Relaxed structures: Cu2SO4

Sheets with different numbers of (001) layers were taken from layered Cu2SO4, stacked as in the bulk. Indices refer to the conventional cell of the ordered crystal (Fddd). Each sheet stands free in vacuum, and its atoms and in-plane lattice relaxed.

Cu2SO4 (Fddd), relaxed in r2SCAN+D4 (our DFT code):
{"group": "Fddd", "origin": 2, "cell": {"a": 4.334, "b": 10.899, "c": 14.517}, "sites": [["Cu", "16g", 0.125, 0.125, 0.32], ["O", "32h", 0.0693, 0.2971, 0.9353], ["S", "8b", 0.125, 0.125, 0.625]]}

Cu2SO4 (Fddd), relaxed in vdW-DF2 (SIESTA):
{"group": "Fddd", "origin": 2, "cell": {"a": 4.591, "b": 11.306, "c": 14.822}, "sites": [["Cu", "16g", 0.125, 0.125, 0.3185], ["O", "32h", 0.0663, 0.2975, 0.9369], ["S", "8b", 0.125, 0.125, 0.625]]}

A sheet of Cu2SO4 (Fddd), 1 layer, relaxed in r2SCAN+D3(BJ) (our DFT code):
7
Lattice="4.377 0 0 -2.1885 5.3192 0 0 0 14.7896" pbc="T T F"
O 3.032 0.843 6.512
O -0.844 4.477 6.512
Cu -1.094 2.66 6.671
S 2.188 0 7.395
Cu 1.094 2.66 8.118
O 1.345 0.843 8.278
O 0.844 4.477 8.278

A sheet of Cu2SO4 (Fddd), 1 layer, relaxed in rVV10 (our DFT code):
7
Lattice="4.4879 0 0 -2.2439 5.3775 0 0 0 14.7896" pbc="T T F"
O 3.102 0.85 6.493
O -0.858 4.528 6.493
Cu -1.122 2.689 6.659
S 2.244 0 7.395
Cu 1.122 2.689 8.13
O 1.385 0.85 8.297
O 0.858 4.528 8.297

A sheet of Cu2SO4 (Fddd), 1 layer, relaxed in r2SCAN+D4 (our DFT code):
7
Lattice="4.3762 0 0 -2.1881 5.3188 0 0 0 14.7896" pbc="T T F"
O 3.032 0.843 6.512
O -0.844 4.476 6.512
Cu -1.094 2.659 6.67
S 2.188 0 7.395
Cu 1.094 2.659 8.119
O 1.344 0.843 8.277
O 0.844 4.476 8.277

A sheet of Cu2SO4 (Fddd), 1 layer, relaxed in vdW-DF2 (SIESTA):
7
Lattice="4.5818 0 0 -2.2909 5.482 0 0 0 14.7896" pbc="T T F"
O 3.175 0.862 6.466
O -0.884 4.62 6.466
Cu -1.145 2.741 6.624
S 2.291 0 7.395
Cu 1.145 2.741 8.166
O 1.407 0.862 8.324
O 0.884 4.62 8.324

A sheet of Cu2SO4 (Fddd), 2 layers, relaxed in r2SCAN+D3(BJ) (our DFT code):
14
Lattice="4.3127 -0.0596 0 -2.2292 5.4345 0 0 0 18.4946" pbc="T T F"
O 2.987 0.832 6.558
O -0.903 4.543 6.558
Cu -1.115 2.717 6.766
S 2.156 -0.03 7.425
O 1.303 0.806 8.316
Cu 1.042 2.687 8.303
O 0.78 4.569 8.316
Cu 0 0 10.191
O -0.261 1.882 10.179
O 2.345 3.493 10.179
S -1.115 2.717 11.07
Cu 2.156 -0.03 11.728
O 2.368 1.796 11.936
O -0.284 3.579 11.936

A sheet of Cu2SO4 (Fddd), 2 layers, relaxed in rVV10 (our DFT code):
14
Lattice="4.4283 -0.0473 0 -2.2729 5.477 0 0 0 18.4946" pbc="T T F"
O 3.061 0.843 6.491
O -0.906 4.587 6.491
Cu -1.136 2.738 6.692
S 2.214 -0.024 7.378
Cu 1.078 2.715 8.235
O 1.349 0.822 8.287
O 0.807 4.607 8.287
O -0.271 1.893 10.207
O 2.426 3.537 10.207
Cu 0 0 10.26
S -1.136 2.738 11.116
Cu 2.214 -0.024 11.803
O 2.445 1.825 12.004
O -0.289 3.605 12.004

A sheet of Cu2SO4 (Fddd), 2 layers, relaxed in r2SCAN+D4 (our DFT code):
14
Lattice="4.3217 -0.0608 0 -2.2354 5.4337 0 0 0 18.4946" pbc="T T F"
O 2.992 0.83 6.561
O -0.906 4.542 6.561
Cu -1.118 2.717 6.766
S 2.161 -0.03 7.428
O 1.309 0.806 8.318
Cu 1.043 2.686 8.302
O 0.778 4.567 8.318
Cu 0 0 10.193
O -0.265 1.88 10.176
O 2.352 3.492 10.176
S -1.118 2.717 11.067
Cu 2.161 -0.03 11.729
O 2.372 1.795 11.933
O -0.286 3.578 11.933

A sheet of Cu2SO4 (Fddd), 2 layers, relaxed in vdW-DF2 (SIESTA):
14
Lattice="4.5479 -0.052 0 -2.3389 5.6062 0 0 0 18.4946" pbc="T T F"
O 3.139 0.862 6.446
O -0.93 4.692 6.446
Cu -1.169 2.803 6.658
S 2.274 -0.026 7.357
O 1.38 0.83 8.29
Cu 1.104 2.777 8.283
O 0.829 4.724 8.29
Cu 0 0 10.212
O -0.275 1.947 10.204
O 2.484 3.607 10.204
S -1.169 2.803 11.137
Cu 2.274 -0.026 11.837
O 2.513 1.863 12.049
O -0.304 3.691 12.049

A sheet of Cu2SO4 (Fddd), 3 layers, relaxed in r2SCAN+D3(BJ) (our DFT code):
21
Lattice="4.318 0 0 -2.159 5.4097 0 0 0 22.1996" pbc="T T F"
O 2.976 0.878 6.561
O -0.817 4.532 6.561
Cu -1.08 2.705 6.779
S 2.159 0 7.426
O 1.295 0.825 8.316
Cu 1.08 2.705 8.298
O 0.864 4.584 8.316
O -0.235 1.865 10.22
O 2.394 3.545 10.22
Cu 0 0 10.284
S -1.08 2.705 11.1
Cu 2.159 0 11.915
O 2.394 1.865 11.98
O -0.235 3.545 11.98
O 0.864 0.825 13.883
Cu 1.08 2.705 13.902
O 1.295 4.584 13.883
S 0 0 14.773
Cu -1.08 2.705 15.421
O 3.501 0.878 15.639
O -1.342 4.532 15.639

A sheet of Cu2SO4 (Fddd), 3 layers, relaxed in rVV10 (our DFT code):
21
Lattice="4.4329 0 0 -2.2164 5.4625 0 0 0 22.1996" pbc="T T F"
O 3.052 0.881 6.462
O -0.835 4.581 6.462
Cu -1.108 2.731 6.675
S 2.216 0 7.347
Cu 1.108 2.731 8.202
O 1.341 0.838 8.256
O 0.875 4.625 8.256
O -0.25 1.881 10.201
O 2.466 3.581 10.201
Cu 0 0 10.293
S -1.108 2.731 11.1
Cu 2.216 0 11.906
O 2.466 1.881 11.998
O -0.25 3.581 11.998
O 0.875 0.838 13.944
O 1.341 4.625 13.944
Cu 1.108 2.731 13.998
S 0 0 14.852
Cu -1.108 2.731 15.524
O 3.597 0.881 15.738
O -1.381 4.581 15.738

A sheet of Cu2SO4 (Fddd), 3 layers, relaxed in r2SCAN+D4 (our DFT code):
21
Lattice="4.3302 0 0 -2.1651 5.4078 0 0 0 22.1996" pbc="T T F"
O 2.982 0.877 6.563
O -0.817 4.53 6.563
Cu -1.083 2.704 6.778
S 2.165 0 7.428
O 1.301 0.826 8.318
Cu 1.083 2.704 8.297
O 0.864 4.582 8.318
O -0.238 1.864 10.22
O 2.403 3.544 10.22
Cu 0 0 10.284
S -1.083 2.704 11.1
Cu 2.165 0 11.915
O 2.403 1.864 11.979
O -0.238 3.544 11.979
O 0.864 0.826 13.881
Cu 1.083 2.704 13.903
O 1.301 4.582 13.881
S 0 0 14.771
Cu -1.083 2.704 15.421
O 3.513 0.877 15.636
O -1.348 4.53 15.636

A sheet of Cu2SO4 (Fddd), 3 layers, relaxed in vdW-DF2 (SIESTA):
21
Lattice="4.56 0 0 -2.28 5.5928 0 0 0 22.1996" pbc="T T F"
O 3.132 0.905 6.404
O -0.852 4.688 6.404
Cu -1.14 2.796 6.629
S 2.28 0 7.314
O 1.375 0.847 8.247
Cu 1.14 2.796 8.231
O 0.905 4.745 8.247
Cu 0 0 10.236
O -0.259 1.932 10.177
O 2.539 3.66 10.177
S -1.14 2.796 11.1
Cu 2.28 0 11.964
O 2.539 1.932 12.022
O -0.259 3.66 12.022
O 0.905 0.847 13.953
Cu 1.14 2.796 13.969
O 1.375 4.745 13.953
S 0 0 14.885
Cu -1.14 2.796 15.57
O 3.708 0.905 15.795
O -1.428 4.688 15.795
